Relaxed structures: HfSSe

Sheets with different numbers of (0001) layers were taken from layered HfSSe, stacked as in the bulk. Each sheet stands free in vacuum, and its atoms and in-plane lattice relaxed.

A sheet of HfSSe (P3m1), 2 layers, relaxed in PBE+D3(BJ):
6
Lattice="3.6697 0 0 -1.8348 3.178 0 0 0 21.9593" pbc="T T F"
Se 0 0 6.483
Hf 0 2.119 8.119
S 1.835 1.059 9.52
Se 0 0 12.439
Hf 0 2.119 14.071
S 1.835 1.059 15.476

A sheet of HfSSe (P3m1), 3 layers, relaxed in PBE+D3(BJ):
9
Lattice="3.6675 0 0 -1.8337 3.1761 0 0 0 27.8841" pbc="T T F"
Se 0 0 6.481
Hf 0 2.117 8.117
S 1.834 1.059 9.52
Se 0 0 12.425
Hf 0 2.117 14.057
S 1.834 1.059 15.459
Se 0 0 18.364
Hf 0 2.117 19.997
S 1.834 1.059 21.403

A sheet of HfSSe (P3m1), 5 layers, relaxed in PBE+D3(BJ):
15
Lattice="3.6659 0 0 -1.833 3.1748 0 0 0 39.7337" pbc="T T F"
Se 0 0 6.485
Hf 0 2.117 8.123
S 1.833 1.058 9.525
Se 0 0 12.427
Hf 0 2.117 14.059
S 1.833 1.058 15.462
Se 0 0 18.35
Hf 0 2.117 19.982
S 1.833 1.058 21.384
Se 0 0 24.272
Hf 0 2.117 25.904
S 1.833 1.058 27.307
Se 0 0 30.207
Hf 0 2.117 31.841
S 1.833 1.058 33.247
